Crystal record: Gd2FeGa7 (P4mm)

The starting structure is that of Pr2NiGa7 (P4mm), with Pr replaced by Gd, and Ni replaced by Fe.

VASP relaxed the atoms and the lattice in PBE+U, with PBE PAW potentials (Fe_pv, Ga_d, Gd), a 520 eV cutoff, Gaussian smearing of 0.1 eV, U = 6 eV on Gd f and 6×6×3 k-points along the computed cell's own vectors. The spins are collinear and spin–orbit coupling is left out, so no moment has an orbital part. An atom's moment is the part within a sphere round it, so the atoms' moments needn't add up to the cell's. In a test, such moments on V to Ni lay typically 0.2 to 0.4 μB from measured ordered moments. In a test, a search of spin orders like the one below ended with antiparallel spins for three in four known antiferromagnets, and with parallel ones for seven in eight ferromagnets.

Computing times, on virtual CPUs of a shared Intel Xeon server
Method | k-points | Work | Runs | Total CPU time
PBE+U (VASP) | 6×6×3 | 1 cell of 10 atoms, relaxed | 8 | 30 h
A total includes any relaxation, mostly from another method's geometry, and further runs for band edges, spin states, other properties or references, whose cells and meshes can differ.

The PBE+U formation energy is against the pure elements, each relaxed by the same method, and has no fitted corrections. In a test on known compounds, such values lay typically 0.05 eV per atom from measured enthalpies, and over 0.18 in one case of ten. It doesn't show whether the crystal is stable against other compounds.

The crystal is tetragonal (P4mm). Its 10-atom cell in POSCAR format:
Gd2FeGa7
1.0
4.1788 0 0
0 4.1788 0
0 0 10.9725
Fe Ga Gd
1 7 2
Direct
0.5 0.5 0.1222
0 0.5 0.2396
0.5 0 0.7543
0.5 0 0.2396
0 0.5 0.7543
0 0 0.6122
0 0 0.3896
0.5 0.5 0.9069
0 0 0.0024
0.5 0.5 0.4789

Spin moments in μB, in the same order of atoms:
PBE+U: −1.71 0.01 0.00 0.01 0.00 −0.01 −0.01 0.00 6.93 6.94

Net spin moment of the 10-atom cell: PBE+U gives 12.77 μB
Formation energy: PBE+U gives −0.370 eV/atom
Volume: PBE+U gives 19.16 Å³ per atom

In PBE+U the state given has antiparallel spins that don't cancel, and no gap or one of under 0.1 eV. Its spins started with sizes of 3 μB on Fe and 7 μB on Gd. The crystal was first relaxed from a start with the spin of Gd opposed to those of the 3d metals, and two other patterns of signs were then tried at that geometry. The first state is the one given. The nearest other had antiparallel spins that cancel, and lay within 1 meV per atom of Fe or Gd of it, above or below. So small a difference leaves the true order open. The relaxation kept the symmetry of the atoms and their starting spins. Any distortions of under 0.02 Å were then averaged out.